Relaxed structures: HfTi2VN4

In HfTi2VN4, one N atom in 16 (next to 1 Hf and 5 Ti) was replaced by O or Se. All runs used one cell of 32 atoms, in which the atoms and the lattice relaxed.

HfTi2VN4 (P4mm), relaxed in HSE06:
{"group": "P4mm", "cell": {"a": 3.029, "c": 8.567}, "sites": [["Hf", "1b", 0.5, 0.5, 0.4913], ["N", "1a", 0, 0, 0.5029], ["N", "1a", 0, 0, 0.9979], ["N", "1b", 0.5, 0.5, 0.2431], ["N", "1b", 0.5, 0.5, 0.7564], ["Ti", "1a", 0, 0, 0.7655], ["Ti", "1b", 0.5, 0.5, 0.0097], ["V", "1a", 0, 0, 0.2331]]}

O substituting for N (next to 1 Hf and 5 Ti) in HfTi2VN4 (P4mm), 1 in 16, relaxed in r2SCAN:
{"group": "I4mm", "cell": {"a": 6.094, "c": 17.202}, "sites": [["Hf", "2a", 0, 0, 0.257], ["Hf", "2a", 0, 0, 0.7539], ["Hf", "4b", 0, 0.5, 0.2528], ["N", "2a", 0, 0, 0.3783], ["N", "2a", 0, 0, 0.6223], ["N", "2a", 0, 0, 0.8777], ["N", "4b", 0, 0.5, 0.1222], ["N", "4b", 0, 0.5, 0.3778], ["N", "8c", 0.2485, 0.2485, 0.0003], ["N", "8c", 0.2488, 0.2488, 0.249], ["O", "2a", 0, 0, 0.1235], ["Ti", "2a", 0, 0, 0.4968], ["Ti", "2a", 0, 0, 0.9926], ["Ti", "4b", 0, 0.5, 0.4966], ["Ti", "8c", 0.2368, 0.2368, 0.6177], ["V", "8c", 0.2453, 0.2453, 0.8828]]}

O substituting for N (next to 1 Hf and 5 Ti) in HfTi2VN4 (P4mm), 1 in 16, relaxed in PBEsol:
{"group": "I4mm", "cell": {"a": 6.057, "c": 17.063}, "sites": [["Hf", "2a", 0, 0, 0.2565], ["Hf", "2a", 0, 0, 0.7533], ["Hf", "4b", 0, 0.5, 0.2522], ["N", "2a", 0, 0, 0.3786], ["N", "2a", 0, 0, 0.6219], ["N", "2a", 0, 0, 0.8782], ["N", "4b", 0, 0.5, 0.1219], ["N", "4b", 0, 0.5, 0.3782], ["N", "8c", 0.2488, 0.2488, 0.9997], ["N", "8c", 0.2488, 0.2488, 0.2493], ["O", "2a", 0, 0, 0.123], ["Ti", "2a", 0, 0, 0.4973], ["Ti", "2a", 0, 0, 0.9938], ["Ti", "4b", 0, 0.5, 0.4975], ["Ti", "8c", 0.2374, 0.2374, 0.6185], ["V", "8c", 0.2456, 0.2456, 0.882]]}

O substituting for N (next to 1 Hf and 5 Ti) in HfTi2VN4 (P4mm), 1 in 16, relaxed in HSE06:
{"group": "I4mm", "cell": {"a": 6.069, "c": 17.216}, "sites": [["Hf", "2a", 0, 0, 0.2575], ["Hf", "2a", 0, 0, 0.7505], ["Hf", "4b", 0, 0.5, 0.2561], ["N", "2a", 0, 0, 0.3788], ["N", "2a", 0, 0, 0.6227], ["N", "2a", 0, 0, 0.8758], ["N", "4b", 0, 0.5, 0.1223], ["N", "4b", 0, 0.5, 0.378], ["N", "8c", 0.2474, 0.2474, 0.0015], ["N", "8c", 0.2482, 0.2482, 0.2479], ["O", "2a", 0, 0, 0.1235], ["Ti", "2a", 0, 0, 0.5009], ["Ti", "2a", 0, 0, 0.9916], ["Ti", "4b", 0, 0.5, 0.4925], ["Ti", "8c", 0.2346, 0.2346, 0.6169], ["V", "8c", 0.2372, 0.2372, 0.8839]]}

Se substituting for N (next to 1 Hf and 5 Ti) in HfTi2VN4 (P4mm), 1 in 16, spin-polarized, relaxed in r2SCAN:
{"group": "I4mm", "cell": {"a": 6.204, "c": 17.643}, "sites": [["Hf", "2a", 0, 0, 0.2695], ["Hf", "2a", 0, 0, 0.7543], ["Hf", "4b", 0, 0.5, 0.2537], ["N", "2a", 0, 0, 0.3851], ["N", "2a", 0, 0, 0.625], ["N", "2a", 0, 0, 0.874], ["N", "4b", 0, 0.5, 0.1212], ["N", "4b", 0, 0.5, 0.377], ["N", "8c", 0.2491, 0.2491, 0.2523], ["N", "8c", 0.2496, 0.2496, 0.9989], ["Se", "2a", 0, 0, 0.1249], ["Ti", "2a", 0, 0, 0.5014], ["Ti", "2a", 0, 0, 0.985], ["Ti", "4b", 0, 0.5, 0.495], ["Ti", "8c", 0.224, 0.224, 0.6142], ["V", "8c", 0.2482, 0.2482, 0.8813]]}

Se substituting for N (next to 1 Hf and 5 Ti) in HfTi2VN4 (P4mm), 1 in 16, spin-polarized, relaxed in PBEsol:
{"group": "I4mm", "cell": {"a": 6.129, "c": 17.481}, "sites": [["Hf", "2a", 0, 0, 0.2713], ["Hf", "2a", 0, 0, 0.7512], ["Hf", "4b", 0, 0.5, 0.2527], ["N", "2a", 0, 0, 0.3863], ["N", "2a", 0, 0, 0.6234], ["N", "2a", 0, 0, 0.8728], ["N", "4b", 0, 0.5, 0.121], ["N", "4b", 0, 0.5, 0.3772], ["N", "8c", 0.2486, 0.2486, 0.9981], ["N", "8c", 0.2487, 0.2487, 0.2526], ["Se", "2a", 0, 0, 0.1259], ["Ti", "2a", 0, 0, 0.5003], ["Ti", "2a", 0, 0, 0.9856], ["Ti", "4b", 0, 0.5, 0.4947], ["Ti", "8c", 0.2251, 0.2251, 0.6139], ["V", "8c", 0.2377, 0.2377, 0.8834]]}

Se substituting for N (next to 1 Hf and 5 Ti) in HfTi2VN4 (P4mm), 1 in 16, spin-polarized, relaxed in HISS (doubtful):
{"group": "I4mm", "cell": {"a": 6.219, "c": 17.498}, "sites": [["Hf", "2a", 0, 0, 0.269], ["Hf", "2a", 0, 0, 0.7539], ["Hf", "4b", 0, 0.5, 0.255], ["N", "2a", 0, 0, 0.3842], ["N", "2a", 0, 0, 0.6257], ["N", "2a", 0, 0, 0.8748], ["N", "4b", 0, 0.5, 0.1209], ["N", "4b", 0, 0.5, 0.3791], ["N", "8c", 0.2475, 0.2475, 0.5008], ["N", "8c", 0.2495, 0.2495, 0.2501], ["Se", "2a", 0, 0, 0.1235], ["Ti", "2a", 0, 0, 0.5033], ["Ti", "2a", 0, 0, 0.9837], ["Ti", "4b", 0, 0.5, 0.4934], ["Ti", "8c", 0.2221, 0.2221, 0.6156], ["V", "8c", 0.2488, 0.2488, 0.3798]]}

Se substituting for N (next to 1 Hf and 5 Ti) in HfTi2VN4 (P4mm), 1 in 16, spin-polarized, relaxed in HSE06 (doubtful):
{"group": "I4mm", "cell": {"a": 6.216, "c": 17.535}, "sites": [["Hf", "2a", 0, 0, 0.2694], ["Hf", "2a", 0, 0, 0.7536], ["Hf", "4b", 0, 0.5, 0.2553], ["N", "2a", 0, 0, 0.3852], ["N", "2a", 0, 0, 0.6249], ["N", "2a", 0, 0, 0.8749], ["N", "4b", 0, 0.5, 0.121], ["N", "4b", 0, 0.5, 0.3783], ["N", "8c", 0.2493, 0.2493, 0.251], ["N", "8c", 0.2495, 0.2495, 0.0001], ["Se", "2a", 0, 0, 0.1238], ["Ti", "2a", 0, 0, 0.5024], ["Ti", "2a", 0, 0, 0.9831], ["Ti", "4b", 0, 0.5, 0.4932], ["Ti", "8c", 0.2229, 0.2229, 0.6154], ["V", "8c", 0.2495, 0.2495, 0.3803]]}
